Ni3PdCu (Cmcm)

Ni3PdCu was built from Pd4Cu (I4/mmm) by replacing 75% of the Pd by Ni in an ordered pattern.

How was it computed?
Structure relaxed by PBEsol in a DFT program. Relaxed separately: the hybrid HSE06 and the machine-learned potential MACE-MPA-0.

Computing times, on virtual CPUs of a shared AMD EPYC server
Method | k-points | One run
PBEsol | 8×8×8 | 2.5 min on 1 CPU
r2SCAN | 8×8×8 | 2.1 min on 2 CPUs
HSE06 | 8×8×8 | 2 min on 16 CPUs
MACE-MPA-0 | n/a | under 1 s on 1 CPU
PBEsol+DMFT (w2dynamics) | 10×10×10 | not given
One run is the wall time to compute the 10-atom cell from scratch, at fixed geometry with those k-points, plus any analysis of its bands, orbitals and charges, which differs between methods. DMFT's k-points and times are for primitive cells, which can have fewer atoms, and one run covers its bands and all the iterations of its loop.

HSE06 tends to make a metal's bands too wide and its moments too large, so a GGA is often nearer to measurement. The density of states is a broadened average over interpolated bands, and can be 20% or more from the value at the Fermi level itself. Bulk Ni3PdCu was computed with parallel spins. At its relaxed geometry under PBEsol, the lower of two antiparallel starts ends within 15 meV per magnetic atom, so the true order is left open.

Where are the atoms?
The crystal is orthorhombic (Cmcm). Its primitive cell in POSCAR format:
Ni3PdCu
1.0
2.5218 2.5218 0
2.5533 -2.5533 0
-1.2609 -1.2609 -8.9016
Cu Ni Pd
2 6 2
Direct
0.9999 0 0.9998
0.5001 0.5 0.0002
0.8047 0 0.6095
0.6953 0.5 0.3905
0.5962 0 0.1924
0.0963 0.5 0.1927
0.9038 0.5 0.8076
0.4037 0 0.8073
0.3042 0.5 0.6084
0.1958 0 0.3916

What does the calculation predict?
Property | PBEsol | HSE06 | MACE-MPA-0
Formation energy (eV/atom) | 0.047 | n/a | 0.038
Spin moment per atom (μB) | 0.41 | 0.59 | n/a
Volume per atom (Å³) | 11.46 | n/a | 12.10
Bulk modulus (GPa) | 207 | n/a | 173
Density of states within 0.4 eV of E_F (states/eV per atom) | 1.39 | 0.29 | n/a

It has no band gap in PBEsol, and the states at the Fermi level are mainly Ni d. It has none in HSE06 either. Dynamical mean-field theory (PBEsol+DMFT in w2dynamics; U = 8.5 eV and J = 0.93 eV on Ni d; U = 5.1 eV and J = 0.7 eV on Pd d) describes the paramagnet at 600 K. Such results depend on U and J. The paramagnet is a Fermi liquid. It has a mass enhancement of 2.5 and no large unscreened d moment.

What is known of its stability?
At 0 K, PBEsol finds no imaginary vibration at the zone centre, though r2SCAN in a DFT program finds it unstable, with imaginary vibration at the zone centre (down to 51i cm⁻¹). In PBEsol it is unstable against its elements.